Relaxed structures from a DFT study of interstitial Ru in CdS (F-43m)

They can include metastable forms and reference structures, such as a clean host or a free molecule. Learned potentials proposed many of the starting structures, and made any amorphous part.

A periodic cell (Cd64RuS64, charge +2, atomic moments summing to 3.4 μB), relaxed in r2SCAN:
129
Lattice="-11.755 0 11.755 0 11.755 11.755 -11.755 11.755 0" pbc="T T T"
Cd -2.97 2.966 0.018
Cd -5.865 5.864 0.022
Cd -0.129 0.125 0.12
Cd -8.798 8.815 0.208
Cd -5.883 2.946 2.947
Cd -2.955 5.877 2.938
Cd -2.968 0.02 2.965
Cd -0.022 2.957 2.955
Cd -8.806 5.868 2.967
Cd -11.763 8.83 2.967
Cd -5.862 8.81 2.967
Cd -8.822 11.768 2.965
S -4.415 4.41 4.414
S -7.346 7.349 4.41
S -10.282 10.287 4.408
S -13.232 13.228 4.417
Cd -0.068 5.815 5.814
Cd -5.863 0.025 5.866
Cd -2.953 2.94 5.878
Cd -8.808 2.972 5.864
Cd -11.746 5.885 5.88
Cd -5.884 5.883 5.883
Cd -14.653 8.828 5.858
Cd -8.816 8.819 5.884
Cd -2.972 8.808 5.863
Cd -5.882 11.75 5.878
Cd -11.752 11.758 5.874
Cd -8.821 14.66 5.859
S -10.281 7.345 7.346
S -4.41 7.348 7.349
S -13.211 10.284 7.343
S -7.344 10.284 7.344
S -10.279 13.218 7.343
S -7.347 4.408 7.351
S -16.175 13.211 7.36
S -13.223 16.163 7.359
Cd -8.792 0.225 8.806
Cd -11.767 2.973 8.826
Cd -5.859 2.974 8.811
Cd -14.655 5.862 8.825
Cd -8.816 5.886 8.817
Cd -2.968 5.869 8.808
Cd -17.406 8.817 8.811
Cd -11.742 8.817 8.815
Cd -5.887 8.818 8.817
Cd -0.23 8.834 8.825
Cd -8.813 11.747 8.815
Cd -14.65 11.773 8.802
Cd -2.976 11.771 8.823
Cd -11.758 14.665 8.803
Cd -5.857 14.661 8.823
Cd -8.778 17.419 8.824
S -10.284 4.408 10.287
S -13.211 7.342 10.284
S -7.345 7.344 10.285
S -16.103 10.313 10.315
S -10.28 10.282 10.283
S -4.411 10.285 10.285
S -13.211 13.225 10.291
S -7.343 13.218 10.283
S -19.064 13.259 10.323
S -10.299 16.13 10.307
S -16.154 16.163 10.296
S -13.251 19.076 10.317
Cd -5.881 5.883 11.749
Cd -8.813 8.816 11.746
Cd -11.742 11.749 11.749
Cd -8.824 2.972 11.77
Cd -11.752 5.876 11.757
Cd -14.651 8.802 11.772
Cd -2.974 8.828 11.769
Cd -17.593 11.766 11.762
Cd -5.879 11.756 11.756
Cd -14.682 14.694 11.753
Cd -8.799 14.663 11.77
Cd -11.755 17.615 11.765
S -13.232 4.415 13.228
S -10.28 7.342 13.22
S -16.176 7.355 13.211
S -13.212 10.288 13.226
S -7.344 10.281 13.221
S -22.032 13.238 13.239
S -16.143 13.226 13.225
S -10.284 13.221 13.224
S -4.42 13.229 13.231
S -19.089 16.16 13.227
S -13.215 16.158 13.222
S -7.353 16.174 13.216
S -16.159 19.09 13.227
S -13.245 22.033 13.243
S -19.064 10.319 13.253
S -10.306 19.082 13.25
Cd -8.819 5.866 14.663
Cd -11.759 8.802 14.665
Cd -5.857 8.826 14.662
Cd -14.683 11.755 14.69
Cd -8.802 11.767 14.666
Cd -17.622 14.691 14.687
Cd -11.748 14.695 14.689
Cd -14.683 17.63 14.687
S -10.302 10.302 16.136
S -16.145 16.151 16.148
S -19.061 19.066 16.129
S -13.226 7.355 16.164
S -16.158 10.294 16.159
S -19.089 13.225 16.156
S -13.218 13.226 16.154
S -7.355 13.213 16.178
S -22.028 16.168 16.169
S -10.289 16.163 16.16
S -13.218 19.093 16.156
S -16.183 22.032 16.186
Cd -8.774 8.834 17.431
Cd -11.759 11.771 17.608
Cd -14.684 14.692 17.625
Cd -17.593 17.615 17.61
S -13.256 10.319 19.069
S -16.16 13.226 19.086
S -10.313 13.255 19.078
S -19.058 16.123 19.061
S -13.22 16.159 19.091
S -21.988 19.108 19.112
S -16.108 19.066 19.064
S -19.151 21.963 19.193
Ru -20.791 20.583 20.606
S -13.248 13.243 22.03
S -16.183 16.184 22.03
S -19.144 19.183 21.957
S -22.008 22.061 22.05

A periodic cell (Cd64RuS64, charge +4), relaxed in r2SCAN:
129
Lattice="-11.755 0 11.755 0 11.755 11.755 -11.755 11.755 0" pbc="T T T"
Cd -2.919 2.925 0.009
Cd -0.227 0.235 0.241
Cd -5.565 5.574 0.302
Cd -8.814 8.829 0.362
Cd -5.883 2.937 2.947
Cd -14.672 11.742 2.941
Cd -8.798 5.873 3.019
Cd -11.751 8.812 3.023
Cd -5.864 8.812 3.023
Cd -8.806 11.763 3.028
S -4.396 4.399 4.413
S -7.338 7.345 4.44
S -10.276 10.281 4.438
S -13.219 13.226 4.414
Cd -5.569 0.287 5.605
Cd -0.291 5.566 5.587
Cd -8.811 3.007 5.877
Cd -11.741 5.883 5.888
Cd -5.866 5.872 5.894
Cd -14.624 8.807 5.894
Cd -8.811 8.815 5.919
Cd -3.001 8.816 5.879
Cd -5.878 11.748 5.892
Cd -11.753 11.757 5.893
Cd -8.802 14.634 5.901
Cd -14.686 14.692 5.895
S -7.346 4.418 7.361
S -10.286 7.34 7.356
S -4.413 7.348 7.361
S -13.206 10.28 7.364
S -7.335 10.285 7.356
S -16.144 13.231 7.412
S -10.275 13.207 7.364
S -13.224 16.151 7.41
Cd -8.815 0.361 8.825
Cd -11.761 3.011 8.815
Cd -5.867 3.011 8.834
Cd -14.62 5.873 8.827
Cd -8.814 5.902 8.828
Cd -2.998 5.878 8.835
Cd -17.305 8.826 8.832
Cd -11.727 8.814 8.828
Cd -5.893 8.819 8.831
Cd -0.336 8.828 8.83
Cd -8.807 11.727 8.828
Cd -14.614 11.762 8.84
Cd -3.003 11.767 8.817
Cd -11.745 14.629 8.835
Cd -5.868 14.629 8.827
Cd -8.806 17.331 8.836
S -10.28 4.413 10.292
S -13.204 7.342 10.298
S -7.343 7.346 10.296
S -10.281 10.283 10.297
S -4.407 10.284 10.294
S -13.216 13.23 10.326
S -7.337 13.206 10.295
S -10.317 16.119 10.343
S -16.157 16.166 10.323
S -13.264 19.057 10.348
S -16.101 10.328 10.351
S -19.047 13.275 10.351
Cd -8.811 8.818 11.743
Cd -8.809 3.01 11.778
Cd -11.749 5.869 11.765
Cd -5.886 5.893 11.763
Cd -14.617 8.814 11.773
Cd -2.999 8.815 11.778
Cd -11.738 11.744 11.762
Cd -17.596 11.779 11.799
Cd -5.864 11.755 11.767
Cd -8.811 14.625 11.76
Cd -14.69 14.698 11.779
Cd -11.771 17.605 11.801
S -13.216 4.395 13.243
S -10.279 7.344 13.217
S -16.151 7.388 13.239
S -13.222 10.304 13.24
S -7.34 10.282 13.219
S -21.988 13.212 13.23
S -16.152 13.238 13.245
S -10.296 13.226 13.236
S -4.393 13.221 13.243
S -19.08 16.167 13.243
S -13.23 16.157 13.245
S -7.382 16.154 13.234
S -16.161 19.085 13.244
S -13.207 21.996 13.231
S -19.043 10.333 13.301
S -10.32 19.052 13.295
Cd -8.813 5.882 14.644
Cd -11.752 8.815 14.631
Cd -5.873 8.819 14.646
Cd -8.805 11.763 14.633
Cd -14.685 5.886 14.702
Cd -14.69 11.775 14.698
Cd -23.486 14.677 14.694
Cd -17.62 14.699 14.703
Cd -11.761 14.697 14.697
Cd -14.692 17.624 14.703
S -10.322 10.329 16.113
S -19.058 19.062 16.135
S -13.219 7.387 16.167
S -16.15 10.306 16.168
S -19.074 13.233 16.179
S -13.229 13.238 16.157
S -7.379 13.223 16.171
S -21.984 16.145 16.166
S -16.155 16.158 16.163
S -10.297 16.159 16.165
S -13.226 19.08 16.174
S -16.141 21.992 16.167
Cd -8.813 8.829 17.334
Cd -11.78 11.78 17.595
Cd -14.692 14.698 17.622
Cd -17.6 17.608 17.616
S -13.273 10.335 19.058
S -16.158 13.232 19.086
S -10.335 13.276 19.054
S -19.05 16.124 19.081
S -13.227 16.163 19.084
S -16.116 19.055 19.079
S -21.842 19.317 19.324
S -19.262 21.895 19.285
Ru -20.608 20.681 20.623
S -19.305 19.324 21.866
S -21.927 21.939 21.949
S -13.217 13.222 22.003
S -16.137 16.142 22.008

A periodic cell (Cd64RuS64, atomic moments summing to 1.8 μB), relaxed in r2SCAN:
129
Lattice="-11.755 0 11.755 0 11.755 11.755 -11.755 11.755 0" pbc="T T T"
Cd -8.817 8.822 0.115
Cd -8.813 5.866 2.947
S -4.414 4.42 4.37
S -7.343 7.346 4.399
S -10.284 10.283 4.398
S -13.218 13.222 4.376
Cd -0.171 5.718 5.696
Cd -5.811 0.088 5.791
Cd -2.949 2.939 5.824
Cd -8.834 14.669 5.849
Cd -8.806 2.943 5.867
Cd -11.752 5.88 5.874
Cd -5.877 5.876 5.863
Cd -8.815 8.816 5.867
Cd -2.94 8.811 5.872
Cd -11.763 11.75 5.855
Cd -5.877 11.748 5.87
S -7.341 4.411 7.338
S -10.282 7.348 7.341
S -4.413 7.341 7.337
S -13.223 10.288 7.335
S -7.347 10.28 7.34
S -10.295 13.209 7.33
S -16.134 13.258 7.333
S -13.262 16.126 7.349
Cd -8.757 0.082 8.802
Cd -11.747 2.948 8.81
Cd -5.862 2.953 8.802
Cd -14.688 5.891 8.804
Cd -8.813 5.88 8.809
Cd -2.973 5.858 8.805
Cd -11.755 8.82 8.806
Cd -5.881 8.812 8.811
Cd -0.176 8.764 8.834
Cd -17.55 8.901 8.782
Cd -8.824 11.747 8.806
Cd -14.681 11.775 8.793
Cd -2.96 11.768 8.824
Cd -11.789 14.646 8.797
Cd -5.871 14.666 8.816
Cd -8.912 17.404 8.763
S -10.28 4.414 10.284
S -7.346 7.344 10.285
S -13.22 7.352 10.281
S -16.115 10.332 10.301
S -10.288 10.283 10.283
S -4.418 10.281 10.285
S -13.236 13.213 10.299
S -7.351 13.207 10.279
S -19.061 13.269 10.307
S -10.335 16.054 10.326
S -16.167 16.155 10.299
S -13.313 19.061 10.337
Cd -11.749 5.888 11.749
Cd -11.744 17.635 11.734
Cd -8.804 2.963 11.761
Cd -5.882 5.876 11.758
Cd -14.676 8.831 11.755
Cd -8.818 8.816 11.752
Cd -2.991 8.82 11.792
Cd -11.761 11.747 11.756
Cd -5.887 11.746 11.754
Cd -17.619 11.769 11.762
Cd -8.817 14.636 11.784
Cd -14.689 14.7 11.769
S -13.235 4.406 13.192
S -10.284 7.349 13.227
S -16.207 7.36 13.159
S -13.211 10.278 13.242
S -7.35 10.282 13.225
S -22.028 13.2 13.182
S -16.15 13.231 13.243
S -10.3 13.199 13.245
S -4.405 13.232 13.191
S -19.103 16.177 13.246
S -13.216 16.165 13.231
S -7.364 16.191 13.171
S -10.303 19.082 13.245
S -13.202 22.031 13.188
S -19.073 10.319 13.258
S -16.184 19.089 13.25
Cd -11.763 2.905 14.62
Cd -14.747 5.886 14.607
Cd -2.917 11.763 14.64
Cd -5.878 14.731 14.629
Cd -8.81 5.907 14.712
Cd -17.619 8.817 14.694
Cd -11.725 8.827 14.718
Cd -5.889 8.819 14.705
Cd -8.817 11.746 14.704
Cd -20.572 11.769 14.697
Cd -14.681 11.758 14.702
Cd -17.624 14.705 14.699
Cd -11.764 14.689 14.701
Cd -14.694 17.623 14.698
Cd -11.767 20.572 14.701
S -13.286 7.348 16.091
S -7.338 13.267 16.111
S -22.044 16.115 16.101
S -16.135 22.057 16.122
S -16.156 10.283 16.162
S -10.254 10.281 16.182
S -19.093 13.222 16.157
S -13.21 13.209 16.185
S -16.165 16.169 16.183
S -10.287 16.158 16.162
S -19.103 19.124 16.181
S -13.227 19.098 16.162
Cd -11.73 11.732 17.646
Cd -14.686 14.694 17.631
Cd -17.644 17.652 17.64
Cd -14.692 20.585 17.614
Cd -20.507 20.62 17.707
S -22.227 19.04 18.825
S -13.258 10.299 19.103
S -16.163 13.218 19.091
S -10.277 13.238 19.093
S -19.088 16.105 19.073
S -13.221 16.166 19.102
S -16.152 19.114 19.087
S -18.993 22.17 19.08
Ru -21.028 20.02 20.501
S -13.211 13.216 22.028
S -16.185 16.182 22.016
S -19.104 19.27 21.992
S -21.919 22.042 22.001
Cd -17.694 17.674 23.429
Cd -14.701 14.703 23.468
Cd -23.48 23.478 23.458

A periodic cell (Cd64RuS64, charge +1, atomic moments summing to 2.6 μB), relaxed in r2SCAN:
129
Lattice="-11.755 0 11.755 0 11.755 11.755 -11.755 11.755 0" pbc="T T T"
Cd -2.944 2.948 0.005
Cd -0.075 0.067 0.072
Cd -5.836 5.827 0.054
Cd -8.811 8.845 0.12
Cd -0.007 2.947 2.941
Cd -8.801 5.884 2.945
Cd -2.94 5.875 2.935
Cd -11.749 8.831 2.945
Cd -2.962 0.009 2.961
Cd -5.873 2.923 2.956
S -4.408 4.408 4.407
S -7.338 7.356 4.4
S -10.274 10.293 4.399
S -13.224 13.225 4.408
Cd -0.061 5.823 5.829
Cd -2.958 2.922 5.872
Cd -8.802 2.975 5.854
Cd -11.743 5.89 5.872
Cd -5.872 5.89 5.871
Cd -14.656 8.833 5.852
Cd -8.809 8.824 5.875
Cd -11.742 11.763 5.869
S -7.34 4.421 7.34
S -10.277 7.353 7.34
S -4.4 7.356 7.338
S -13.208 10.292 7.339
S -7.338 10.291 7.338
S -16.184 13.202 7.347
S -10.273 13.231 7.337
S -13.238 16.148 7.347
Cd -8.819 0.17 8.819
Cd -11.76 2.967 8.817
Cd -5.855 2.975 8.802
Cd -14.667 5.876 8.815
Cd -8.812 5.889 8.812
Cd -2.946 5.883 8.801
Cd -17.463 8.82 8.811
Cd -11.744 8.822 8.811
Cd -5.875 8.824 8.809
Cd -0.126 8.842 8.807
Cd -14.657 11.78 8.801
Cd -8.809 11.758 8.808
Cd -11.747 14.689 8.801
Cd -8.798 17.515 8.792
S -10.282 4.416 10.282
S -13.214 7.35 10.281
S -7.34 7.353 10.278
S -16.114 10.322 10.299
S -10.277 10.29 10.277
S -4.399 10.292 10.274
S -13.208 13.238 10.282
S -7.337 13.23 10.273
S -19.066 13.271 10.301
S -16.149 16.175 10.284
S -10.283 16.16 10.284
S -13.228 19.098 10.287
Cd -5.873 5.89 11.743
Cd -8.812 8.822 11.744
Cd -2.946 8.831 11.75
Cd -17.61 11.778 11.748
Cd -11.743 11.761 11.743
Cd -5.87 11.762 11.742
Cd -14.681 14.706 11.748
Cd -8.801 14.688 11.747
Cd -11.747 17.638 11.747
Cd -8.818 2.967 11.76
Cd -11.753 5.882 11.752
Cd -14.667 8.817 11.758
S -13.223 4.412 13.222
S -10.281 7.35 13.214
S -16.156 7.356 13.22
S -19.071 10.315 13.234
S -13.215 10.298 13.216
S -7.338 10.292 13.208
S -22.032 13.237 13.227
S -16.147 13.238 13.216
S -10.282 13.237 13.209
S -4.409 13.225 13.224
S -7.347 16.15 13.236
S -19.088 16.17 13.217
S -13.21 16.174 13.21
S -16.149 19.103 13.21
S -10.286 19.1 13.227
S -13.242 22.039 13.242
Cd -8.816 5.876 14.667
Cd -17.616 8.822 14.701
Cd -11.758 8.817 14.667
Cd -5.853 8.833 14.657
Cd -20.566 11.774 14.701
Cd -14.684 11.767 14.683
Cd -8.801 11.779 14.657
Cd -17.62 14.704 14.683
Cd -11.747 14.706 14.681
Cd -14.681 17.64 14.68
S -10.298 10.32 16.116
S -13.216 13.237 16.147
S -16.146 16.169 16.146
S -10.283 16.176 16.148
S -19.063 19.088 16.115
S -13.21 19.103 16.148
S -13.223 7.356 16.152
S -16.153 10.299 16.152
S -19.086 13.233 16.152
S -7.346 13.203 16.183
S -22.031 16.167 16.156
S -16.186 22.041 16.186
Cd -8.813 8.818 17.466
Cd -14.703 8.821 17.614
Cd -17.627 11.761 17.626
Cd -11.748 11.778 17.609
Cd -20.566 14.687 17.613
Cd -14.683 14.704 17.619
Cd -17.608 17.64 17.608
Cd -17.666 23.483 17.664
S -22.024 19.112 19.019
S -13.236 10.316 19.069
S -16.152 13.233 19.085
S -10.3 13.271 19.065
S -19.068 16.149 19.067
S -13.216 16.17 19.088
S -16.113 19.088 19.063
S -19.186 21.958 19.187
Cd -14.703 11.774 20.565
Cd -17.614 14.687 20.565
Ru -20.759 20.418 20.752
S -13.229 13.239 22.031
S -16.158 16.169 22.03
S -19.022 19.117 22.017
S -22.042 22.142 22.039

A periodic cell (Cd64RuS64, charge +3, atomic moments summing to 4.2 μB), relaxed in r2SCAN:
129
Lattice="-11.755 0 11.755 0 11.755 11.755 -11.755 11.755 0" pbc="T T T"
Cd -2.942 2.942 0.008
Cd -0.117 0.12 0.115
Cd -5.772 5.773 0.106
Cd -8.827 8.827 0.272
Cd -2.938 0.01 2.938
Cd -5.869 2.941 2.936
Cd -0.011 2.941 2.941
Cd -2.941 5.867 2.938
Cd -8.809 5.866 2.987
Cd -11.768 8.823 2.987
Cd -5.867 8.808 2.988
Cd -8.825 11.768 2.989
S -4.411 4.406 4.411
S -7.349 7.345 4.418
S -10.285 10.281 4.417
S -13.223 13.22 4.411
Cd -5.758 0.122 5.758
Cd -0.11 5.771 5.769
Cd -2.937 2.941 5.869
Cd -8.811 2.987 5.866
Cd -11.748 5.886 5.885
Cd -5.881 5.878 5.881
Cd -14.646 8.823 5.866
Cd -8.818 8.816 5.895
Cd -2.99 8.807 5.865
Cd -5.888 11.747 5.886
Cd -11.755 11.752 5.88
Cd -8.826 14.646 5.867
S -7.349 4.412 7.35
S -10.286 7.344 7.348
S -4.417 7.345 7.35
S -7.347 10.283 7.348
S -10.285 13.213 7.35
S -13.218 10.281 7.35
S -16.161 13.223 7.376
S -13.223 16.162 7.375
Cd -8.818 0.273 8.817
Cd -11.768 2.988 8.822
Cd -5.867 2.987 8.811
Cd -14.647 5.867 8.824
Cd -8.817 5.894 8.816
Cd -2.988 5.866 8.809
Cd -17.363 8.827 8.809
Cd -11.739 8.816 8.816
Cd -5.895 8.816 8.817
Cd -0.274 8.825 8.824
Cd -8.817 11.738 8.817
Cd -14.646 11.766 8.812
Cd -2.99 11.767 8.822
Cd -11.768 14.645 8.81
Cd -5.868 14.645 8.824
Cd -8.82 17.362 8.816
S -10.284 4.412 10.284
S -13.217 7.346 10.285
S -7.347 7.344 10.286
S -16.127 10.319 10.326
S -10.287 10.283 10.287
S -4.416 10.281 10.284
S -13.227 13.224 10.3
S -7.349 13.212 10.285
S -19.066 13.258 10.325
S -10.322 16.122 10.323
S -16.161 16.159 10.3
S -13.261 19.063 10.322
Cd -5.886 5.886 11.747
Cd -8.817 8.816 11.738
Cd -11.748 11.747 11.748
Cd -8.824 2.988 11.768
Cd -11.753 5.879 11.752
Cd -14.646 8.807 11.768
Cd -2.988 8.823 11.767
Cd -17.606 11.783 11.786
Cd -5.88 11.752 11.754
Cd -8.809 14.644 11.768
Cd -14.694 14.694 11.76
Cd -11.782 17.605 11.782
S -13.223 4.407 13.222
S -10.285 7.346 13.216
S -16.165 7.37 13.225
S -13.227 10.296 13.227
S -7.35 10.281 13.217
S -22.014 13.223 13.227
S -16.154 13.233 13.236
S -10.299 13.223 13.227
S -4.41 13.22 13.222
S -19.09 16.16 13.228
S -13.234 16.152 13.235
S -7.374 16.162 13.222
S -16.162 19.088 13.227
S -13.223 22.012 13.224
S -19.066 10.319 13.264
S -10.321 19.063 13.261
Cd -8.825 5.867 14.646
Cd -11.769 8.808 14.645
Cd -5.867 8.823 14.646
Cd -8.811 11.766 14.646
Cd -14.695 11.758 14.694
Cd -17.63 14.695 14.695
Cd -11.759 14.694 14.694
Cd -14.695 17.629 14.694
S -10.325 10.319 16.127
S -19.068 19.065 16.129
S -13.226 7.371 16.163
S -16.163 10.296 16.162
S -19.09 13.225 16.163
S -13.236 13.233 16.153
S -7.375 13.223 16.161
S -22.015 16.163 16.166
S -16.156 16.153 16.155
S -10.299 16.159 16.161
S -13.227 19.087 16.162
S -16.163 22.011 16.163
Cd -8.812 8.824 17.363
Cd -11.786 11.783 17.604
Cd -14.696 14.695 17.629
Cd -17.609 17.607 17.607
S -13.264 10.319 19.064
S -16.164 13.225 19.089
S -10.324 13.258 19.064
S -19.068 16.124 19.068
S -13.228 16.16 19.089
S -16.129 19.065 19.068
S -21.97 19.173 19.175
S -19.174 21.97 19.174
Ru -20.572 20.564 20.573
S -13.227 13.223 22.012
S -16.167 16.163 22.014
S -19.176 19.174 21.969
S -21.971 21.97 21.97

A periodic cell (Cd64RuS64, charge +2, atomic moments summing to 3.4 μB), relaxed in r2SCAN:
129
Lattice="-11.755 0 11.755 0 11.755 11.755 -11.755 11.755 0" pbc="T T T"
S -4.376 4.373 4.381
S -10.32 10.309 4.374
S -13.222 13.224 4.401
S -7.317 7.365 4.461
Ru -5.869 8.834 5.784
Cd -5.86 5.66 5.893
Cd -9.033 8.827 5.886
Cd -11.785 11.769 5.885
Cd -14.675 14.664 5.89
S -4.459 7.404 7.29
S -13.224 10.284 7.345
S -7.296 10.252 7.283
S -16.16 13.22 7.347
S -10.28 13.221 7.334
S -13.23 16.174 7.338
S -7.371 4.375 7.378
S -10.315 7.317 7.377
Cd -8.809 -0.002 8.809
Cd -11.753 2.941 8.819
Cd -14.696 5.885 8.81
Cd -8.826 5.866 8.837
Cd -11.785 8.826 8.829
Cd -14.69 11.756 8.813
Cd -17.619 14.663 8.83
Cd -11.752 14.702 8.817
Cd -14.655 17.607 8.846
Cd -8.855 11.806 8.852
Cd -5.89 8.834 9.001
S -10.288 4.404 10.29
S -13.22 7.34 10.287
S -7.371 7.328 10.312
S -16.159 10.286 10.279
S -10.271 10.277 10.271
S -4.386 10.311 10.317
S -19.107 13.227 10.286
S -13.22 13.227 10.278
S -7.335 13.219 10.277
S -16.171 16.18 10.269
S -10.281 16.166 10.281
S -13.23 19.115 10.275
Cd -14.68 8.826 11.721
Cd -17.623 11.768 11.718
Cd -11.739 11.771 11.738
Cd -14.679 14.715 11.733
Cd -8.818 14.7 11.748
Cd -11.753 17.632 11.745
Cd -11.755 0.003 11.755
Cd -14.691 2.941 11.757
Cd -8.818 2.941 11.754
Cd -11.753 5.876 11.755
Cd -8.828 8.829 11.785
Cd -5.888 11.772 11.787
Cd -17.624 17.628 11.78
Cd -14.685 20.564 11.782
S -13.218 4.404 13.221
S -16.133 7.327 13.201
S -10.285 7.342 13.22
S -19.12 10.31 13.197
S -13.215 10.276 13.216
S -7.347 10.286 13.228
S -22.045 13.229 13.219
S -16.174 13.236 13.209
S -10.278 13.227 13.219
S -4.401 13.225 13.225
S -19.108 16.167 13.217
S -13.221 16.169 13.218
S -7.333 16.168 13.227
S -16.163 19.101 13.227
S -10.28 19.112 13.224
S -13.226 22.047 13.221
Cd -17.612 8.835 14.501
Cd -14.593 11.863 14.59
Cd -8.869 17.581 14.634
Cd -11.754 2.94 14.692
Cd -14.674 5.864 14.68
Cd -8.81 5.887 14.697
Cd -11.719 8.829 14.681
Cd -20.59 11.768 14.672
Cd -8.814 11.759 14.693
Cd -17.623 14.735 14.674
Cd -11.741 14.709 14.676
Cd -5.886 14.665 14.682
Cd -14.694 17.635 14.691
Cd -17.632 20.574 14.7
Cd -11.791 20.559 14.675
Cd -14.699 23.506 14.699
S -13.19 7.324 16.136
S -19.132 13.262 16.124
S -16.171 10.288 16.213
S -10.279 10.288 16.163
S -13.212 13.235 16.174
S -7.345 13.221 16.164
S -22.041 16.164 16.154
S -16.161 16.166 16.161
S -10.276 16.169 16.172
S -19.101 19.102 16.162
S -13.227 19.099 16.162
S -16.161 22.039 16.163
Cd -14.473 8.828 17.634
Cd -11.718 11.773 17.624
Cd -17.63 11.999 17.632
Cd -20.585 14.729 17.639
Cd -14.678 14.732 17.623
Cd -8.825 14.667 17.622
Cd -23.477 17.622 17.642
Cd -17.631 17.644 17.63
Cd -11.784 17.622 17.622
Cd -20.561 20.575 17.631
Cd -14.7 20.572 17.631
Cd -17.63 23.504 17.632
S -13.184 10.319 19.137
S -10.282 13.23 19.109
S -16.126 13.263 19.138
S -19.099 16.164 19.099
S -13.218 16.163 19.11
S -22.034 19.103 19.101
S -16.16 19.1 19.101
S -19.1 22.041 19.101
Cd -14.677 11.77 20.598
Cd -17.64 14.732 20.589
Cd -20.565 17.637 20.566
Cd -23.472 20.565 20.587
Cd -17.63 20.574 20.56
S -13.217 13.231 22.049
S -16.152 16.166 22.046
S -19.097 19.102 22.036
S -22.035 22.05 22.044
Cd -17.636 17.628 23.482
Cd -20.578 20.564 23.478

A periodic cell (Cd27RuS27, charge +4), relaxed in r2SCAN:
55
Lattice="-8.8163 0 8.8163 0 8.8163 8.8163 -8.8163 8.8163 0" pbc="T T T"
Cd -0.104 3.022 3.051
Cd -2.766 5.686 3.096
Cd -5.846 8.809 3.321
S -4.443 4.372 4.403
S -7.358 7.267 4.449
S -10.263 10.207 4.411
Cd -2.699 3.138 5.663
Cd -0.153 5.665 5.701
Cd -8.79 2.977 5.85
Cd -11.717 5.883 5.851
Cd -5.842 5.891 5.932
Cd -8.76 8.791 5.923
Cd -2.916 8.803 5.918
Cd -5.841 11.706 5.897
S -7.353 4.421 7.323
S -10.251 7.302 7.322
S -4.366 7.333 7.345
S -7.3 10.254 7.34
S -10.253 13.188 7.413
S -13.583 9.93 7.745
Cd -5.841 3.242 8.847
Cd -8.767 5.909 8.811
Cd -2.937 5.912 8.822
Cd -11.476 8.812 8.827
Cd -5.844 8.793 8.809
Cd -8.756 11.665 8.823
Cd -2.966 11.735 8.798
Cd -5.914 14.345 8.797
Cd -0.335 8.865 8.861
Ru -14.902 8.64 9.068
S -10.263 4.38 10.241
S -13.343 7.447 10.173
S -16.036 10.216 10.237
S -7.309 7.326 10.276
S -10.236 10.29 10.34
S -4.382 10.264 10.264
S -7.384 13.159 10.34
S -13.136 13.256 10.343
S -10.289 16.112 10.348
Cd -5.847 5.91 11.73
Cd -8.746 8.791 11.72
Cd -2.982 8.799 11.733
Cd -5.86 11.68 11.713
Cd -11.684 11.782 11.768
Cd -8.821 14.656 11.784
S -10.26 7.357 13.219
S -7.373 10.306 13.201
S -16.095 13.184 13.21
S -10.27 13.221 13.246
S -13.194 16.131 13.226
S -13.118 10.314 13.257
Cd -5.876 8.83 14.455
S -10.283 10.343 16.113
S -13.176 13.208 16.111
S -16.045 16.301 16.326

A periodic cell (Cd27RuS27, atomic moments summing to 1.8 μB), relaxed in r2SCAN:
55
Lattice="-8.8163 0 8.8163 0 8.8163 8.8163 -8.8163 8.8163 0" pbc="T T T"
Cd -2.933 2.93 0.031
Cd -2.901 5.813 2.944
Cd -5.821 8.616 2.884
Cd -11.747 8.817 2.944
S -4.409 4.368 4.395
S -7.34 7.27 4.387
S -10.24 10.251 4.392
Cd -2.893 2.916 5.809
Cd -5.881 5.825 5.877
Cd -8.802 8.767 5.854
Cd -3.014 8.858 5.869
Cd -0.145 5.992 5.994
Cd -5.968 11.827 5.957
S -13.131 10.165 7.21
S -7.335 4.315 7.319
S -10.248 7.25 7.305
S -4.448 7.333 7.331
S -7.371 10.241 7.35
S -10.353 13.195 7.381
Cd -14.599 11.619 8.603
Cd -8.791 5.804 8.801
Cd -2.977 5.897 8.81
Cd -11.736 8.743 8.769
Cd -5.9 8.8 8.83
Cd -0.07 8.792 8.768
Cd -8.814 11.748 8.784
Cd -5.892 14.659 8.803
S -13.157 7.231 10.238
S -10.234 10.192 10.205
S -10.248 4.359 10.305
S -7.376 7.312 10.274
S -16.291 10.219 10.325
S -4.414 10.254 10.287
S -7.359 13.194 10.275
S -13.306 13.313 10.321
S -10.306 16.136 10.283
Ru -14.423 11.328 11.276
Cd -11.682 11.671 11.607
Cd -5.89 11.733 11.742
Cd -8.848 14.66 11.736
Cd -5.964 5.9 11.828
Cd -8.826 8.773 11.753
Cd -17.561 11.809 11.838
S -10.365 7.38 13.228
S -7.358 10.245 13.205
S -10.317 13.143 13.162
S -13.2 16.13 13.215
S -13.348 10.35 13.284
S -16.277 13.357 13.39
Cd -5.894 8.759 14.636
Cd -8.845 11.721 14.654
Cd -11.753 14.632 14.657
S -10.323 10.278 16.145
S -13.205 13.205 16.187
S -16.155 16.176 16.196
